Monoclinic Hf4Cr2C3N3 from first principles

Hf4Cr2C3N3 was modelled from Hf4Ti2C3N3 (Pm; itself made from HfN by substitution) by replacing Ti by Cr.

The geometry is from PBE (VASP, 520 eV cutoff) under symmetry constraints. Single-point runs followed with r2SCAN (VASP). Values from the machine-learned potential SevenNet-l3i5 follow a separate relaxation.

Computing times, on virtual CPUs of a shared server
Method | k-points | One run
PBE (VASP) | 6×11×4 | 2.4 min on 4 CPUs
r2SCAN (VASP) | 6×11×4 | 4.4 min on 6 CPUs
SevenNet-l3i5 | n/a | 1.1 s on 1 CPU
One run is the wall time to compute the 12-atom cell from scratch, at fixed geometry with those k-points, plus any analysis of its bands, orbitals and charges, which differs between methods.

The density of states is a broadened average over interpolated bands, and can be 20% or more from the value at the Fermi level itself. The properties listed below are for a state without spin. A further run found that under PBE a magnetic state lies lower, so the missing moment comes from the set-up and isn't that functional's prediction. The formation energy's elemental references include diamond-cubic C. A review of the runs doubts the volume per atom, formation energy and density of states from PBE (VASP) and r2SCAN (VASP), as the run may have ended in a false, metastable or unconverged electronic or spin state.

Formation energy (eV/atom): PBE gives −0.913, SevenNet-l3i5 gives −0.940
Volume per atom (Å³): PBE gives 11.05, SevenNet-l3i5 gives 11.37
Bulk modulus (GPa): SevenNet-l3i5 gives 202
Density of states within 0.4 eV of E_F (states/eV per atom): PBE gives 0.49, r2SCAN gives 0.43

It has no band gap in PBE, and the states at the Fermi level are mainly Cr d.

At 0 K, SevenNet-l3i5 finds no imaginary vibration in a supercell of 48 atoms.

Monoclinic, Pm (No. 6), with a = 5.460 Å, b = 3.184 Å, c = 7.629 Å, β = 90.3°
C 1a (0.674, 0, 0.178), 1b (0.162, 1/2, 0.171), 1b (0.517, 1/2, 0.509)
N 1a (0.986, 0, 0.503), 1b (0.834, 1/2, 0.831), 1a (0.333, 0, 0.826)
Cr 1b (0.816, 1/2, 0.340), 1a (0.673, 0, 0.627)
Hf 1a (0.998, 0, 0.010), 1b (0.509, 1/2, 0.002), 1a (0.339, 0, 0.340), 1b (0.157, 1/2, 0.664)